Relaxed structures: Ba2TiSnO6

In Ba2TiSnO6, a fraction x of the Ba atoms was replaced by Sr. Every composition used one cell of 10 atoms with 2 of these sites, and the atoms and the lattice relaxed.

Ba2TiSnO6 (Fm-3m), relaxed in AM05+U (VASP):
{"group": "Fm-3m", "cell": {"a": 8.132}, "sites": [["Ba", "8c", 0.25, 0.25, 0.25], ["O", "24e", 0, 0, 0.2554], ["Sn", "4a", 0, 0, 0], ["Ti", "4b", 0, 0, 0.5]]}

BaSrTiSnO6 (F-43m), relaxed in AM05+U (VASP):
{"group": "F-43m", "cell": {"a": 8.07}, "sites": [["Ba", "4c", 0.25, 0.25, 0.25], ["O", "24f", 0, 0, 0.2552], ["Sn", "4a", 0, 0, 0], ["Sr", "4d", 0.25, 0.25, 0.75], ["Ti", "4b", 0, 0, 0.5]]}

BaSrTiSnO6 (F-43m), relaxed in WC (SIESTA):
{"group": "F-43m", "cell": {"a": 8.063}, "sites": [["Ba", "4c", 0.25, 0.25, 0.25], ["O", "24f", 0, 0, 0.2573], ["Sn", "4a", 0, 0, 0], ["Sr", "4d", 0.25, 0.25, 0.75], ["Ti", "4b", 0, 0, 0.5]]}

Sr2TiSnO6 (Fm-3m), unstable to distortion according to a learned potential, relaxed in AM05+U (VASP):
{"group": "Fm-3m", "cell": {"a": 8.003}, "sites": [["O", "24e", 0, 0, 0.2551], ["Sn", "4a", 0, 0, 0], ["Sr", "8c", 0.25, 0.25, 0.25], ["Ti", "4b", 0, 0, 0.5]]}

Sr2TiSnO6 (Fm-3m), unstable to distortion according to a learned potential, relaxed in WC (SIESTA):
{"group": "Fm-3m", "cell": {"a": 7.987}, "sites": [["O", "24e", 0, 0, 0.2571], ["Sn", "4a", 0, 0, 0], ["Sr", "8c", 0.25, 0.25, 0.25], ["Ti", "4b", 0, 0, 0.5]]}
